Relaxed structures: Rb2HgO2

Biaxial strain was applied to Rb2HgO2 in the (110) plane. Positive strain is tensile. The atoms and the rest of the lattice relaxed, so that the only stress is the imposed one.

Rb2HgO2 (I4/mmm), -1% biaxial strain in the (110) plane, relaxed in PBEsol (VASP):
{"group": "Fmmm", "cell": {"a": 5.766, "b": 5.863, "c": 14.058}, "sites": [["Hg", "4a", 0, 0, 0], ["O", "8i", 0, 0, 0.1405], ["Rb", "8i", 0, 0, 0.3334]]}

Rb2HgO2 (I4/mmm), -2% biaxial strain in the (110) plane, relaxed in PBEsol (VASP):
{"group": "Fmmm", "cell": {"a": 5.708, "b": 5.901, "c": 13.916}, "sites": [["Hg", "4a", 0, 0, 0], ["O", "8i", 0, 0, 0.1417], ["Rb", "8i", 0, 0, 0.3341]]}

Rb2HgO2 (I4/mmm), -3% biaxial strain in the (110) plane, relaxed in PBEsol (VASP):
{"group": "Fmmm", "cell": {"a": 5.65, "b": 5.941, "c": 13.774}, "sites": [["Hg", "4a", 0, 0, 0], ["O", "8i", 0, 0, 0.1428], ["Rb", "8i", 0, 0, 0.3349]]}

Rb2HgO2 (I4/mmm), -3% biaxial strain in the (110) plane, other dimensions held, relaxed in PBEsol (VASP):
{"group": "Fmmm", "cell": {"a": 5.65, "b": 5.824, "c": 13.774}, "sites": [["Hg", "4a", 0, 0, 0], ["O", "8i", 0, 0, 0.1427], ["Rb", "8i", 0, 0, 0.3347]]}
